Relaxed structures: Hg2Zn4STe5

In Hg2Zn4STe5, one Zn atom in 12 (site 4 of 4) was replaced by Al, Cu or In. All runs used one cell of 36 atoms, in which the atoms and the lattice relaxed.

Hg2Zn4STe5 (P1), relaxed in r2SCAN:
36
Lattice="-2.005 -4.3529 8.4605 -7.4896 -2.177 -8.4539 9.4957 -6.5315 -0.0077" pbc="T T T"
S 3.069 -8.708 -5.861
Zn -2.016 -4.355 -4.876
Te -0.571 -6.531 -4.515
Zn 3.953 -8.708 -3.694
Zn -5.542 -6.531 -3.687
Te 5.429 -6.532 -3.214
Te -4.066 -4.354 -3.206
Zn 0.492 -10.885 -2.13
Zn 0.492 -6.532 -2.13
Te 1.959 -8.708 -1.891
Te -7.537 -6.531 -1.884
Te 1.958 -4.355 -1.891
Zn -2.983 -8.708 -0.76
Zn 6.512 -6.532 -0.767
Zn -2.983 -4.355 -0.759
Te -1.487 -10.885 -0.408
Te -1.488 -6.531 -0.407
Te -1.488 -2.178 -0.407
Hg 2.902 -8.706 0.764
Hg -6.593 -6.528 0.771
Hg 2.902 -4.352 0.764
Te -4.859 -8.706 1.104
Te 4.636 -6.53 1.097
Te -4.86 -4.352 1.104
Hg -0.366 -10.884 2.204
Hg -0.366 -6.53 2.204
Hg -0.366 -2.176 2.205
S 1.063 -8.707 2.6
S 1.063 -4.354 2.6
Zn 5.474 -6.531 3.578
Zn -4.021 -4.354 3.585
Te 6.919 -8.708 3.939
Te -2.576 -6.531 3.946
Zn 1.948 -8.708 4.767
Te 3.424 -6.531 5.247
Zn -1.514 -6.531 6.331

Hg2Zn4STe5 (P1), relaxed in PBEsol:
36
Lattice="-1.9876 -4.317 8.3875 -7.4287 -2.1589 -8.3819 9.4182 -6.4786 -0.007" pbc="T T T"
S 3.036 -8.637 -5.82
Zn -1.996 -4.319 -4.834
Te -0.562 -6.478 -4.477
Zn 3.918 -8.637 -3.664
Zn -5.5 -6.477 -3.657
Te 5.382 -6.478 -3.189
Te -4.035 -4.318 -3.183
Zn 0.491 -10.797 -2.108
Zn 0.49 -6.478 -2.108
Te 1.947 -8.637 -1.87
Te -7.471 -6.477 -1.864
Te 1.946 -4.319 -1.87
Zn -2.958 -8.637 -0.758
Zn 6.459 -6.48 -0.764
Zn -2.959 -4.319 -0.757
Te -1.477 -10.796 -0.401
Te -1.478 -6.478 -0.401
Te -1.478 -2.16 -0.401
Hg 2.879 -8.634 0.767
Hg -6.539 -6.474 0.774
Hg 2.878 -4.316 0.768
Te -4.82 -8.634 1.092
Te 4.597 -6.476 1.086
Te -4.82 -4.315 1.092
Hg -0.357 -10.795 2.185
Hg -0.357 -6.476 2.185
Hg -0.358 -2.158 2.186
S 1.048 -8.636 2.568
S 1.047 -4.318 2.568
Zn 5.433 -6.478 3.547
Zn -3.984 -4.318 3.554
Te 6.867 -8.637 3.905
Te -2.551 -6.477 3.911
Zn 1.93 -8.636 4.724
Te 3.394 -6.477 5.199
Zn -1.498 -6.477 6.28

Hg2Zn4STe5 (P1), relaxed in HSE06:
36
Lattice="-2.0125 -4.369 8.4887 -7.5066 -2.1844 -8.4791 9.5205 -6.5557 -0.0102" pbc="T T T"
S 3.068 -8.74 -5.901
Zn -2.011 -4.37 -4.894
Te -0.553 -6.554 -4.534
Zn 3.959 -8.74 -3.716
Zn -5.561 -6.554 -3.706
Te 5.448 -6.555 -3.23
Te -4.072 -4.369 -3.22
Zn 0.497 -10.925 -2.129
Zn 0.496 -6.555 -2.129
Zn 0.496 -2.185 -2.129
Te 1.972 -8.739 -1.88
Te -7.548 -6.554 -1.87
Te 1.972 -4.37 -1.88
Zn -2.998 -8.739 -0.757
Zn 6.522 -6.556 -0.767
Zn -2.998 -4.37 -0.757
Te -1.493 -10.924 -0.398
Te -1.494 -6.554 -0.397
Te -1.494 -2.185 -0.397
Hg 2.914 -8.74 0.775
Hg -6.606 -6.554 0.785
Hg 2.914 -4.37 0.775
Te -4.89 -8.738 1.11
Te 4.629 -6.554 1.1
Te -4.891 -4.369 1.11
Hg -0.366 -10.925 2.206
Hg -0.367 -6.556 2.206
Hg -0.367 -2.186 2.207
S 1.055 -8.74 2.588
S 1.054 -4.37 2.588
Zn 5.496 -6.555 3.585
Zn -4.024 -4.369 3.595
Te 6.954 -8.739 3.944
Te -2.566 -6.554 3.954
Zn 1.946 -8.739 4.773
Te 3.435 -6.554 5.259

Al substituting for Zn (site 4 of 4) in Hg2Zn4STe5 (P1), 1 in 12, relaxed in r2SCAN:
36
Lattice="-2.0119 -4.3779 8.4626 -7.5405 -2.185 -8.4598 9.5577 -6.5707 -0.0015" pbc="T T T"
S 3.131 -8.766 -5.79
Zn -2.027 -4.357 -4.897
Te -0.619 -6.56 -4.528
Al 3.951 -8.761 -3.686
Zn -5.615 -6.593 -3.675
Te 5.434 -6.578 -3.21
Te -4.116 -4.365 -3.199
Zn 0.474 -10.966 -2.16
Zn 0.472 -6.539 -2.163
Te 1.969 -8.753 -1.885
Te -7.608 -6.566 -1.881
Te 1.952 -4.372 -1.894
Zn -2.978 -8.757 -0.775
Zn 6.594 -6.58 -0.747
Zn -2.953 -4.36 -0.738
Te -1.491 -10.944 -0.423
Te -1.496 -6.568 -0.424
Te -1.483 -2.18 -0.397
Hg 2.984 -8.743 0.848
Hg -6.583 -6.59 0.755
Hg 2.91 -4.379 0.768
Te -4.87 -8.775 1.083
Te 4.687 -6.542 1.077
Te -4.874 -4.385 1.079
Hg -0.346 -10.9 2.223
Hg -0.32 -6.563 2.2
Hg -0.349 -2.253 2.252
S 1.092 -8.742 2.593
S 1.097 -4.39 2.612
Zn 5.481 -6.56 3.581
Zn -4.04 -4.396 3.564
Te 6.916 -8.756 3.935
Te -2.597 -6.563 3.93
Zn 1.921 -8.727 4.768
Te 3.428 -6.57 5.26
Zn -1.539 -6.57 6.317

Al substituting for Zn (site 4 of 4) in Hg2Zn4STe5 (P1), 1 in 12, relaxed in PBEsol:
36
Lattice="-2.0028 -4.3338 8.3946 -7.4669 -2.1683 -8.3852 9.4749 -6.5098 -0.0136" pbc="T T T"
S 3.08 -8.683 -5.787
Zn -2 -4.316 -4.858
Te -0.6 -6.501 -4.491
Al 3.917 -8.679 -3.674
Zn -5.564 -6.532 -3.648
Te 5.402 -6.505 -3.194
Te -4.067 -4.337 -3.175
Zn 0.48 -10.87 -2.139
Zn 0.477 -6.477 -2.14
Te 1.95 -8.673 -1.866
Te -7.526 -6.507 -1.855
Te 1.949 -4.332 -1.877
Zn -2.953 -8.678 -0.769
Zn 6.534 -6.52 -0.749
Zn -2.931 -4.322 -0.733
Te -1.475 -10.844 -0.415
Te -1.481 -6.509 -0.418
Te -1.465 -2.162 -0.392
Hg 2.945 -8.668 0.827
Hg -6.536 -6.529 0.773
Hg 2.884 -4.342 0.769
Te -4.829 -8.696 1.074
Te 4.643 -6.488 1.063
Te -4.835 -4.345 1.072
Hg -0.355 -10.794 2.203
Hg -0.332 -6.502 2.181
Hg -0.357 -2.229 2.23
S 1.066 -8.659 2.557
S 1.07 -4.349 2.575
Zn 5.435 -6.498 3.544
Zn -4.005 -4.349 3.536
Te 6.863 -8.67 3.895
Te -2.57 -6.498 3.902
Zn 1.899 -8.644 4.72
Te 3.399 -6.506 5.208
Zn -1.52 -6.505 6.272

Al substituting for Zn (site 4 of 4) in Hg2Zn4STe5 (P1), 1 in 12, relaxed in HSE06:
36
Lattice="-2.0133 -4.3996 8.481 -7.5528 -2.1944 -8.4791 9.5718 -6.6023 0.0007" pbc="T T T"
S 3.128 -8.803 -5.811
Zn -2.025 -4.375 -4.903
Te -0.603 -6.589 -4.547
Al 3.954 -8.802 -3.701
Zn -5.631 -6.622 -3.698
Te 5.432 -6.621 -3.217
Te -4.133 -4.372 -3.21
Zn 0.476 -11.019 -2.155
Zn 0.473 -6.568 -2.161
Zn 0.475 -2.202 -2.137
Te 1.984 -8.793 -1.888
Te -7.612 -6.597 -1.866
Te 1.962 -4.393 -1.883
Zn -2.989 -8.801 -0.775
Zn 6.597 -6.616 -0.738
Zn -2.964 -4.38 -0.736
Te -1.496 -10.998 -0.407
Te -1.503 -6.601 -0.414
Te -1.487 -2.192 -0.378
Hg 2.993 -8.789 0.839
Hg -6.578 -6.617 0.762
Hg 2.926 -4.399 0.775
Te -4.897 -8.815 1.09
Te 4.669 -6.578 1.085
Te -4.9 -4.402 1.088
Hg -0.336 -10.952 2.224
Hg -0.315 -6.596 2.198
Hg -0.337 -2.259 2.259
S 1.086 -8.784 2.57
S 1.083 -4.41 2.591
Zn 5.5 -6.594 3.592
Zn -4.039 -4.422 3.579
Te 6.944 -8.802 3.939
Te -2.581 -6.596 3.935
Zn 1.92 -8.773 4.763
Te 3.431 -6.603 5.266

Cu substituting for Zn (site 4 of 4) in Hg2Zn4STe5 (P1), 1 in 12, relaxed in r2SCAN:
36
Lattice="-1.9934 -4.3347 8.4609 -7.465 -2.1624 -8.4559 9.4581 -6.4967 0.0002" pbc="T T T"
Hg 1.656 -6.555 -6.252
S 3.092 -8.658 -5.802
Zn -2.039 -4.327 -4.855
Te -0.567 -6.493 -4.511
Cu 3.924 -8.664 -3.697
Zn -5.5 -6.465 -3.689
Te 5.374 -6.551 -3.209
Te -4.082 -4.277 -3.203
Zn 0.495 -10.806 -2.122
Zn 0.502 -6.517 -2.127
Zn 0.483 -2.165 -2.126
Te 2.005 -8.664 -1.933
Te -7.501 -6.491 -1.886
Te 1.958 -4.335 -1.881
Zn -2.973 -8.659 -0.757
Zn 6.471 -6.493 -0.798
Zn -2.987 -4.342 -0.792
Te -1.48 -10.826 -0.398
Te -1.47 -6.499 -0.396
Te -1.488 -2.168 -0.404
Hg 2.828 -8.67 0.727
Hg -6.611 -6.477 0.784
Hg 2.894 -4.339 0.778
Te -4.843 -8.648 1.112
Te 4.62 -6.519 1.101
Te -4.837 -4.323 1.105
Hg -0.349 -6.497 2.218
Hg -0.336 -2.103 2.193
S 1.057 -8.677 2.616
S 1.06 -4.32 2.608
Zn 5.454 -6.502 3.585
Zn -4.036 -4.332 3.602
Te 6.904 -8.668 3.945
Te -2.565 -6.496 3.95
Zn 1.965 -8.694 4.776
Te 3.412 -6.498 5.256

Cu substituting for Zn (site 4 of 4) in Hg2Zn4STe5 (P1), 1 in 12, relaxed in PBEsol:
36
Lattice="-1.975 -4.2964 8.3874 -7.4037 -2.1439 -8.3845 9.3797 -6.4418 0.0011" pbc="T T T"
Hg 1.646 -6.495 -6.198
S 3.061 -8.585 -5.752
Zn -2.022 -4.292 -4.809
Te -0.558 -6.437 -4.472
Cu 3.887 -8.59 -3.673
Zn -5.455 -6.409 -3.661
Te 5.318 -6.505 -3.186
Te -4.059 -4.23 -3.182
Zn 0.494 -10.71 -2.099
Zn 0.5 -6.466 -2.102
Zn 0.479 -2.146 -2.102
Te 2.001 -8.59 -1.919
Te -7.434 -6.433 -1.867
Te 1.945 -4.298 -1.863
Zn -2.949 -8.585 -0.756
Zn 6.416 -6.437 -0.799
Zn -2.964 -4.306 -0.794
Te -1.47 -10.734 -0.391
Te -1.46 -6.443 -0.389
Te -1.481 -2.149 -0.396
Hg 2.811 -8.596 0.725
Hg -6.556 -6.422 0.784
Hg 2.871 -4.301 0.776
Te -4.802 -8.571 1.102
Te 4.583 -6.463 1.09
Te -4.796 -4.286 1.095
Hg -0.34 -6.442 2.199
Hg -0.328 -2.088 2.175
S 1.045 -8.602 2.581
S 1.047 -4.283 2.575
Zn 5.413 -6.446 3.556
Zn -4.001 -4.292 3.574
Te 6.852 -8.594 3.912
Te -2.54 -6.44 3.915
Zn 1.949 -8.62 4.731
Te 3.382 -6.442 5.208

Cu substituting for Zn (site 4 of 4) in Hg2Zn4STe5 (P1), 1 in 12, relaxed in HSE06:
36
Lattice="-2.0028 -4.3491 8.4909 -7.4773 -2.1841 -8.488 9.4681 -6.5157 -0.0065" pbc="T T T"
Hg 1.655 -6.585 -6.282
S 3.071 -8.702 -5.878
Zn -2.04 -4.346 -4.876
Te -0.554 -6.523 -4.532
Cu 3.915 -8.7 -3.734
Zn -5.518 -6.501 -3.72
Te 5.382 -6.572 -3.227
Te -4.091 -4.31 -3.221
Zn 0.49 -10.848 -2.126
Zn 0.501 -6.542 -2.126
Zn 0.481 -2.172 -2.125
Te 2.007 -8.702 -1.92
Te -7.511 -6.528 -1.881
Te 1.967 -4.351 -1.876
Zn -2.991 -8.698 -0.764
Zn 6.469 -6.51 -0.809
Zn -3.006 -4.361 -0.798
Te -1.494 -10.874 -0.391
Te -1.482 -6.528 -0.388
Te -1.499 -2.18 -0.395
Hg 2.834 -8.702 0.734
Hg -6.62 -6.513 0.787
Hg 2.895 -4.354 0.784
Te -4.874 -8.694 1.112
Te 4.607 -6.541 1.102
Te -4.865 -4.35 1.11
Hg -0.358 -6.528 2.219
Hg -0.341 -2.114 2.194
S 1.042 -8.711 2.599
S 1.045 -4.341 2.591
Zn 5.467 -6.519 3.591
Zn -4.041 -4.343 3.615
Te 6.926 -8.694 3.951
Te -2.562 -6.523 3.958
Zn 1.959 -8.725 4.777
Te 3.415 -6.519 5.267

In substituting for Zn (site 4 of 4) in Hg2Zn4STe5 (P1), 1 in 12, relaxed in r2SCAN:
36
Lattice="-2.0078 -4.3886 8.5107 -7.5657 -2.1882 -8.5162 9.583 -6.5907 0.0069" pbc="T T T"
S 3.064 -8.788 -6.031
Zn -1.992 -4.396 -4.943
Te -0.574 -6.589 -4.554
In 3.962 -8.792 -3.681
Zn -5.625 -6.633 -3.739
Te -4.029 -4.512 -3.205
Zn 0.444 -11.005 -2.166
Zn 0.441 -6.54 -2.149
Te -7.626 -6.577 -1.947
Te 1.949 -4.381 -1.883
Te 1.859 -8.773 -1.753
Zn -3.004 -8.771 -0.779
Zn 6.607 -6.586 -0.709
Zn -2.971 -4.394 -0.72
Te -1.517 -10.958 -0.422
Te -1.509 -6.588 -0.39
Te -1.512 -2.195 -0.432
Hg -6.606 -6.605 0.686
Hg 2.933 -4.39 0.773
Hg 2.973 -8.778 0.92
Te -4.884 -8.787 1.092
Te 4.688 -6.571 1.112
Te -4.895 -4.397 1.097
Hg -0.333 -10.927 2.189
Hg -0.318 -6.585 2.218
Hg -0.345 -2.253 2.19
S 1.097 -4.401 2.608
S 1.084 -8.76 2.673
Zn 5.523 -6.578 3.609
Zn -4.008 -4.381 3.572
Te 6.987 -8.766 3.945
Te -2.596 -6.58 3.948
Zn 1.939 -8.727 4.836
Te 3.535 -10.861 5.318
Te 3.461 -6.58 5.292
Zn -1.54 -6.584 6.343

In substituting for Zn (site 4 of 4) in Hg2Zn4STe5 (P1), 1 in 12, relaxed in PBEsol:
36
Lattice="-1.991 -4.3486 8.444 -7.4939 -2.1655 -8.4461 9.4987 -6.5343 0.004" pbc="T T T"
S 3.027 -8.703 -6.012
Zn -1.967 -4.353 -4.903
Te -0.556 -6.53 -4.52
In 3.929 -8.717 -3.66
Zn -5.572 -6.567 -3.715
Te -3.979 -4.481 -3.178
Zn 0.448 -10.908 -2.141
Zn 0.443 -6.477 -2.127
Te -7.543 -6.514 -1.925
Te 1.942 -4.34 -1.861
Te 1.839 -8.692 -1.729
Zn -2.977 -8.69 -0.776
Zn 6.545 -6.531 -0.702
Zn -2.946 -4.356 -0.713
Te -1.502 -10.857 -0.411
Te -1.492 -6.53 -0.38
Te -1.496 -2.176 -0.424
Hg -6.544 -6.542 0.694
Hg 2.907 -4.353 0.777
Hg 2.938 -8.704 0.9
Te -4.839 -8.706 1.085
Te 4.642 -6.517 1.106
Te -4.853 -4.353 1.093
Hg -0.331 -10.829 2.171
Hg -0.317 -6.529 2.2
Hg -0.346 -2.225 2.169
S 1.067 -8.684 2.641
S 1.073 -4.358 2.573
Zn -3.968 -4.34 3.549
Zn 5.477 -6.522 3.581
Te 6.936 -8.688 3.912
Te -2.561 -6.519 3.92
Zn 1.922 -8.655 4.794
Te 3.429 -6.522 5.244
Te 3.515 -10.755 5.279
Zn -1.518 -6.523 6.301
